Relaxed structures: TaWS4

The amount of P in strained TaWS4 was varied, by putting it in place of one S atom (next to 3 Ta) in cells of 24 and 6 atoms. In each cell the atoms and the lattice normal to the strained plane relaxed.

TaWS4 (P-6m2), under +1% of biaxial strain in the (0001) plane, relaxed in PBE+D3(BJ) (VASP):
{"group": "P-6m2", "cell": {"a": 3.26, "c": 12.004}, "sites": [["S", "2g", 0, 0, 0.3721], ["S", "2h", "1/3", "2/3", 0.1316], ["Ta", "1a", 0, 0, 0], ["W", "1d", "1/3", "2/3", 0.5]]}

P substituting for S (next to 3 Ta) in TaWS4 (P-6m2), under +1% of biaxial strain in the (0001) plane, 6.25% P, relaxed in PBE+D3(BJ) (VASP):
{"group": "P3m1", "cell": {"a": 6.52, "c": 11.982}, "sites": [["P", "1a", 0, 0, 0.8645], ["S", "1a", 0, 0, 0.1338], ["S", "1b", "1/3", "2/3", 0.3726], ["S", "1b", "1/3", "2/3", 0.6288], ["S", "3d", 0.0002, 0.5001, 0.1316], ["S", "3d", 0.0006, 0.5003, 0.868], ["S", "3d", 0.3321, 0.1661, 0.6288], ["S", "3d", 0.3339, 0.1669, 0.3723], ["Ta", "1b", "1/3", "2/3", 0.0001], ["Ta", "3d", 0.3287, 0.1644, 0.9986], ["W", "1a", 0, 0, 0.5], ["W", "3d", 0.5, 0, 0.5007]]}

P substituting for S (next to 3 Ta) in TaWS4 (P-6m2), under +1% of biaxial strain in the (0001) plane, 25% P, relaxed in PBE+D3(BJ) (VASP):
6
Lattice="-1.6299 2.8231 0 -1.6299 -2.8231 0 0 0 11.9734" pbc="T T T"
S -1.63 -0.941 1.606
S 0 0 4.466
W -1.63 -0.941 6.001
S 0 0 7.541
P -1.63 -0.941 10.356
Ta 0 0 11.937
